Computed properties of NaIF6 (R-3m)

NaIF6 was modelled from CsIF6 (R-3m) by replacing Cs by Na.

How was it computed?
r2SCAN: meta-GGA DFT (VASP), gave the structure
HSE06: hybrid DFT (VASP), at the r2SCAN geometry
PBEsol: plane-wave DFT (VASP), relaxed for itself

Computing times, on virtual CPUs of a shared Intel Xeon server
Method | k-points | One run
r2SCAN (VASP) | 5×5×5 | 5.3 min on 1 CPU
PBEsol (VASP) | 5×5×5 | 2 min on 1 CPU
HSEsol (VASP) | 3×3×3 | 77 s on 8 CPUs
HSE06 (VASP) | 3×3×3 | 84 s on 8 CPUs
HSE06+BSE (VASP) | 6×6×6 | 16 min on 16 CPUs
One run is the wall time to compute the 8-atom cell from scratch, at fixed geometry with those k-points, plus any analysis of its bands, orbitals and charges, which differs between methods. Semilocal runs correct the energies, forces and stresses of HSE06 (VASP) for a coarse k-mesh, and a single run's time leaves them out. The time of a method with +BSE in its name includes its semilocal bands and screening, but not the run whose gap it borrows.

A machine-learned potential finds that this structure, once disturbed, distorts and gains at least 121 meV per atom. Spin-orbit coupling is left out of the properties listed below, though the crystal holds I. The formation energy's elemental references include the I2 molecule. Optical values are for the mean permittivity over polarisations, from direct transitions, broadened by 0.1 eV or more, and lack excitons, local fields and phonons. They have a k-mesh of their own (10×10×10), which can leave them a few per cent off. For HSE06 they come from the transitions of r2SCAN, all moved by the difference between the direct gaps, which can jump by a few tenths of an eV where that gap changes its k-point or its bands. The onset of absorption is not the band gap. In tests on known crystals, it was typically 23% too low in PBEsol and 8% too low in r2SCAN, but 9% too high with the hybrid HSE06. The HSE06 k-mesh is coarse, which can put its gap about 0.05 eV off.

Where are the atoms?
The crystal is trigonal (R-3m). Its primitive cell in extended XYZ format, in Å:
8
Lattice="2.7371 1.5803 5.1929 -2.7371 1.5803 5.1929 0 -3.1605 5.1929" pbc="T T T"
F 1.375 -0.794 6.594
F -1.375 0.794 8.984
F 0 1.587 6.594
F 0 -1.587 8.984
F -1.375 -0.794 6.594
F 1.375 0.794 8.984
I 0 0 7.789
Na 0 0 0

What is known of its stability?
At 0 K, the machine-learned potential PET-MAD-S 1.6 finds it unstable, with imaginary vibration at the zone centre (down to 130i cm⁻¹).

What does the calculation predict?
Method | Band gap (eV) | Formation energy (eV/atom) | Volume per atom (Å³) | Onset of strong absorption (10 per μm), in eV
r2SCAN | 4.10 | −1.883 | 16.85 | 4.08
HSE06 | 4.99 | n/a | n/a | 4.95
PBEsol | 3.79 | −1.860 | 17.39 | 3.77

In r2SCAN the gap is nearly direct; the valence edge is mainly F p; the conduction edge is mainly I p and F p. LDA in the program GPAW disagrees on the volume per atom, giving 15.41 Å³. SCAN in the program GPAW has no result, as its relaxation didn't settle in 14 steps. Excitons were added by the Bethe-Salpeter equation (HSE06+BSE, in VASP), on PBEsol bands moved rigidly to the gap of HSE06. In tests, such excitons' binding energies lay up to 35% above those of published calculations. The ions are held still. In a polar crystal their screening weakens the real binding, at times severalfold if it is well under 1 eV. The equation's k-mesh and limited bands can put its refractive index 5% off, or 10% near the absorption edge. HSE06's gap is often 1 to 3 eV too narrow in a wide-gap crystal, and about 1 eV in a thin film, which puts the excitons too low by as much, and an index up to 15% too high. In HSE06+BSE, the lowest direct exciton's binding energy is 2.33 eV, the lowest bright exciton's energy is 2.69 eV, the onset of strong absorption is 2.58 eV and the mean refractive index at 589 nm is 1.78. The binding energy counts from the smallest direct gap, and that exciton is bright.